Relaxed structures: SnGe

One point defect at a time was put into SnGe: Ge vacancy (next to 4 Sn); Cu interstitial. The perfect cell has 32 atoms. Its lattice was held, and the atoms relaxed.

A neutral Ge vacancy (next to 4 Sn) in SnGe (P-4m2), 32-atom cell, relaxed in r2SCAN:
{"group": "I-4m2", "cell": {"a": 8.66, "c": 24.653}, "sites": [["Ge", "2a", 0, 0, 0], ["Ge", "2b", 0, 0, 0.5], ["Ge", "2d", 0, 0.5, 0.75], ["Ge", "4e", 0, 0, 0.2473], ["Ge", "4f", 0, 0.5, 0.5041], ["Ge", "8i", 0, 0.2429, 0.9418], ["Ge", "8i", 0, 0.254, 0.4459], ["Sn", "8i", 0, 0.2457, 0.6875], ["Sn", "8i", 0, 0.2897, 0.2056], ["Sn", "16j", 0.2336, 0.2548, 0.1198]]}

A neutral Ge vacancy (next to 4 Sn) in SnGe (P-4m2), 32-atom cell, relaxed in PBEsol:
{"group": "I-4m2", "cell": {"a": 8.641, "c": 24.564}, "sites": [["Ge", "2b", 0, 0, 0.5], ["Ge", "2c", 0, 0.5, 0.25], ["Ge", "2d", 0, 0.5, 0.75], ["Ge", "4e", 0, 0, 0.2543], ["Ge", "4f", 0, 0.5, 0.5045], ["Ge", "8i", 0, 0.2459, 0.1961], ["Ge", "8i", 0, 0.257, 0.6916], ["Sn", "8i", 0, 0.205, 0.9562], ["Sn", "8i", 0, 0.2559, 0.4379], ["Sn", "16j", 0.2324, 0.2449, 0.87]]}

A neutral Cu interstitial in SnGe (P-4m2), 32-atom cell, relaxed in r2SCAN:
33
Lattice="0 8.6598 0 -8.6598 0 0 4.3299 -4.3299 12.3264" pbc="T T T"
Ge -6.419 2.099 0.015
Ge -6.46 6.429 0.045
Ge -4.262 2.099 1.334
Ge 0.049 2.099 1.325
Ge -4.28 6.429 1.336
Ge -0.003 6.429 1.315
Sn -4.289 -0.063 2.858
Sn 0.04 -0.067 2.851
Sn -4.289 4.261 2.858
Sn 0.04 4.265 2.851
Sn -6.457 -0.074 4.606
Sn -2.125 -0.058 4.6
Sn -6.457 4.273 4.606
Sn -2.125 4.257 4.6
Ge -6.395 2.099 6.126
Ge -2.11 2.099 6.138
Ge -6.472 6.429 6.147
Ge -2.196 6.429 6.109
Sn -0.029 -2.231 7.605
Sn 0.08 2.099 7.635
Sn -4.318 -2.231 7.689
Sn -4.254 2.099 7.692
Sn -4.289 -0.067 9.443
Sn 0.078 -0.121 9.428
Sn -4.289 4.265 9.443
Sn 0.078 4.32 9.428
Cu -1.344 2.099 9.985
Ge -2.138 -0.085 11.002
Ge 2.218 -0.066 10.99
Ge -2.138 4.283 11.002
Ge 2.218 4.265 10.99
Ge 2.221 -2.231 12.324
Ge 2.18 2.099 12.305

A neutral Cu interstitial in SnGe (P-4m2), 32-atom cell, relaxed in PBEsol:
33
Lattice="0 8.6412 0 -8.6412 0 0 4.3206 -4.3206 12.2819" pbc="T T T"
Ge -6.399 2.095 0.022
Ge -6.445 6.415 0.038
Ge -4.245 2.095 1.33
Ge 0.05 2.095 1.312
Ge -4.272 6.415 1.326
Ge 0.002 6.415 1.306
Sn -4.282 -0.065 2.848
Sn 0.047 -0.066 2.837
Sn -4.282 4.255 2.848
Sn 0.047 4.255 2.837
Sn -6.443 -0.072 4.596
Sn -2.117 -0.062 4.578
Sn -6.443 4.262 4.596
Sn -2.117 4.251 4.578
Ge -6.361 2.095 6.116
Ge -2.091 2.095 6.107
Ge -6.464 6.415 6.131
Ge -2.192 6.415 6.088
Sn -0.034 -2.226 7.589
Sn 0.088 2.095 7.606
Sn -4.311 -2.226 7.662
Sn -4.215 2.095 7.674
Sn -4.277 -0.068 9.416
Sn 0.071 -0.111 9.401
Sn -4.277 4.258 9.416
Sn 0.071 4.301 9.401
Cu -1.431 2.095 9.889
Ge -2.133 -0.084 10.97
Ge 2.211 -0.062 10.955
Ge -2.133 4.274 10.97
Ge 2.211 4.251 10.955
Ge 2.218 -2.226 12.274
Ge 2.176 2.095 12.264
